Relaxed structures: CaMnF4

Biaxial strain was applied to CaMnF4 in the (001) plane. Positive strain is tensile. Indices refer to the conventional cell of the ordered crystal (I4/mcm). The atoms and the rest of the lattice relaxed, so that the only stress is the imposed one.

CaMnF4 (I4/mcm), spin-polarized, relaxed in PBE:
{"group": "I4/mcm", "cell": {"a": 5.46, "c": 10.809}, "sites": [["Ca", "4a", 0, 0, 0.25], ["F", "16l", 0.2048, 0.2952, 0.126], ["Mn", "4d", 0, 0.5, 0]]}

CaMnF4 (I4/mcm), -2.4% biaxial strain in the (001) plane, spin-polarized, relaxed in PBE:
{"group": "I4/mcm", "cell": {"a": 5.328, "c": 10.936}, "sites": [["Ca", "4a", 0, 0, 0.25], ["F", "16l", 0.2109, 0.2891, 0.1245], ["Mn", "4d", 0, 0.5, 0]]}

CaMnF4 (I4/mcm), -1.2% biaxial strain in the (001) plane, spin-polarized, relaxed in PBE:
{"group": "I4/mcm", "cell": {"a": 5.394, "c": 10.873}, "sites": [["Ca", "4a", 0, 0, 0.25], ["F", "16l", 0.2077, 0.2923, 0.1252], ["Mn", "4d", 0, 0.5, 0]]}

CaMnF4 (I4/mcm), +1.2% biaxial strain in the (001) plane, spin-polarized, relaxed in PBE:
{"group": "I4/mcm", "cell": {"a": 5.525, "c": 10.747}, "sites": [["Ca", "4a", 0, 0, 0.25], ["F", "16l", 0.2019, 0.2981, 0.1267], ["Mn", "4d", 0, 0.5, 0]]}

CaMnF4 (I4/mcm), +2.4% biaxial strain in the (001) plane, spin-polarized, relaxed in PBE:
{"group": "I4/mcm", "cell": {"a": 5.591, "c": 10.685}, "sites": [["Ca", "4a", 0, 0, 0.25], ["F", "16l", 0.1993, 0.3007, 0.1274], ["Mn", "4d", 0, 0.5, 0]]}

CaMnF4 (I4/mcm), +2.4% biaxial strain in the (001) plane, other dimensions held, spin-polarized, relaxed in PBE:
{"group": "I4/mcm", "cell": {"a": 5.591, "c": 10.809}, "sites": [["Ca", "4a", 0, 0, 0.25], ["F", "16l", 0.1981, 0.3019, 0.1274], ["Mn", "4d", 0, 0.5, 0]]}
